Relaxed structures: CdCr2S4

In CdCr2S4, one Cd atom in 4 was replaced by Cu or Bi. All runs used one cell of 28 atoms, in which the atoms and the lattice relaxed.

CdCr2S4 (I41/amd), spin-polarized, relaxed in LDA (GPAW):
{"group": "I4_1/amd", "origin": 2, "cell": {"a": 7.096, "c": 10.03}, "sites": [["Cd", "4a", 0, 0.25, 0.875], ["Cr", "8d", 0, 0, 0.5], ["S", "16h", 0, 0.0314, 0.2657]]}

Cu substituting for Cd in CdCr2S4 (I41/amd), 1 in 4, spin-polarized, relaxed in LDA (GPAW):
{"group": "P-4m2", "cell": {"a": 7.012, "c": 9.932}, "sites": [["Cd", "1a", 0, 0, 0], ["Cd", "2g", 0, 0.5, 0.7494], ["Cr", "4j", 0, 0.2585, 0.3796], ["Cr", "4k", 0.2523, 0.5, 0.1312], ["Cu", "1c", 0.5, 0.5, 0.5], ["S", "4j", 0, 0.2161, 0.6118], ["S", "4j", 0, 0.2816, 0.1446], ["S", "4k", 0.235, 0.5, 0.3702], ["S", "4k", 0.279, 0.5, 0.8928]]}

Bi substituting for Cd in CdCr2S4 (I41/amd), 1 in 4, spin-polarized, relaxed in LDA (GPAW):
{"group": "P-4m2", "cell": {"a": 7.148, "c": 10.088}, "sites": [["Bi", "1c", 0.5, 0.5, 0.5], ["Cd", "1a", 0, 0, 0], ["Cd", "2g", 0, 0.5, 0.7514], ["Cr", "4j", 0, 0.245, 0.3718], ["Cr", "4k", 0.2483, 0.5, 0.1208], ["S", "4j", 0, 0.2199, 0.6076], ["S", "4j", 0, 0.2814, 0.138], ["S", "4k", 0.2045, 0.5, 0.3508], ["S", "4k", 0.2838, 0.5, 0.8892]]}
